Relaxed structures: WMoSe2Te2

Biaxial strain was applied to WMoSe2Te2 in the (0001) plane. Positive strain is tensile. The atoms and the rest of the lattice relaxed, so that the only stress is the imposed one.

WMoSe2Te2 (P3m1), relaxed in PBE+D3(BJ) (VASP):
{"group": "P3m1", "cell": {"a": 3.387, "c": 13.203}, "sites": [["Mo", "1a", 0, 0, 0.2431], ["Se", "1a", 0, 0, 0.6203], ["Se", "1b", "1/3", "2/3", 0.1204], ["Te", "1a", 0, 0, 0.887], ["Te", "1b", "1/3", "2/3", 0.3853], ["W", "1b", "1/3", "2/3", 0.7439]]}

WMoSe2Te2 (P3m1), +0.75% biaxial strain in the (0001) plane, relaxed in PBE+D3(BJ) (VASP):
{"group": "P3m1", "cell": {"a": 3.412, "c": 13.161}, "sites": [["Mo", "1a", 0, 0, 0.2431], ["Se", "1a", 0, 0, 0.6206], ["Se", "1b", "1/3", "2/3", 0.1207], ["Te", "1a", 0, 0, 0.8866], ["Te", "1b", "1/3", "2/3", 0.385], ["W", "1b", "1/3", "2/3", 0.7439]]}

WMoSe2Te2 (P3m1), +1.5% biaxial strain in the (0001) plane, relaxed in PBE+D3(BJ) (VASP):
{"group": "P3m1", "cell": {"a": 3.438, "c": 13.121}, "sites": [["Mo", "1a", 0, 0, 0.2431], ["Se", "1a", 0, 0, 0.621], ["Se", "1b", "1/3", "2/3", 0.121], ["Te", "1a", 0, 0, 0.8862], ["Te", "1b", "1/3", "2/3", 0.3847], ["W", "1b", "1/3", "2/3", 0.7439]]}

WMoSe2Te2 (P3m1), +2.25% biaxial strain in the (0001) plane, relaxed in PBE+D3(BJ) (VASP):
{"group": "P3m1", "cell": {"a": 3.463, "c": 13.081}, "sites": [["Mo", "1a", 0, 0, 0.2431], ["Se", "1a", 0, 0, 0.6213], ["Se", "1b", "1/3", "2/3", 0.1213], ["Te", "1a", 0, 0, 0.8859], ["Te", "1b", "1/3", "2/3", 0.3844], ["W", "1b", "1/3", "2/3", 0.7439]]}

WMoSe2Te2 (P3m1), +2.25% biaxial strain in the (0001) plane, other dimensions held, relaxed in PBE+D3(BJ) (VASP):
{"group": "P3m1", "cell": {"a": 3.463, "c": 13.203}, "sites": [["Mo", "1a", 0, 0, 0.2432], ["Se", "1a", 0, 0, 0.6223], ["Se", "1b", "1/3", "2/3", 0.1223], ["Te", "1a", 0, 0, 0.8848], ["Te", "1b", "1/3", "2/3", 0.3833], ["W", "1b", "1/3", "2/3", 0.744]]}
